Tetragonal Cu2OS from first principles

Cu2OS was built from Cu2OSe (C2; itself made from CuO by substitution) by replacing Se by S.

Method
VASP relaxed the cell in PBEsol, with PBE PAW potentials (O, S, Cu), a 520 eV cutoff, Gaussian smearing of 0.1 eV. A copy was also relaxed with the machine-learned potential MACE-MPA-0.

Computing times, on virtual CPUs of a shared server
Method | k-points | One run
PBEsol (VASP) | 11×11×6 | not given
MS2 (GPAW) | 11×11×6 | 4.1 min on 2 CPUs
MACE-MPA-0 | n/a | under 1 s on 1 CPU
One run is the wall time to compute the 4-atom cell from scratch, at fixed geometry with those k-points, plus any analysis of its bands, orbitals and charges, which differs between methods.

The density of states is a broadened average over interpolated bands, and can be 20% or more from the value at the Fermi level itself. The formation energy's elemental references include the S8 molecule.

Structure
{"space_group": "P-4m2 (No. 115)", "abc_angstrom": [3.117, 3.117, 5.605], "angles": [90, 90, 90], "sites": [["O", "1c", 0.5, 0.5, 0.5], ["Cu", "2g", 0.5, 0, 0.2845], ["S", "1b", 0.5, 0.5, 0]]}

Stability
At 0 K, MACE-MPA-0 finds no imaginary vibration in a supercell of 16 atoms.

Properties
Method | Formation energy (eV/atom) | Volume per atom (Å³) | Bulk modulus (GPa) | Density of states within 0.4 eV of E_F (states/eV per atom)
PBEsol | −0.362 | 13.61 | n/a | 0.44
MACE-MPA-0 | −0.378 | 13.95 | 97 | n/a

It has no band gap in PBEsol, and the states at the Fermi level are mainly Cu d and S p.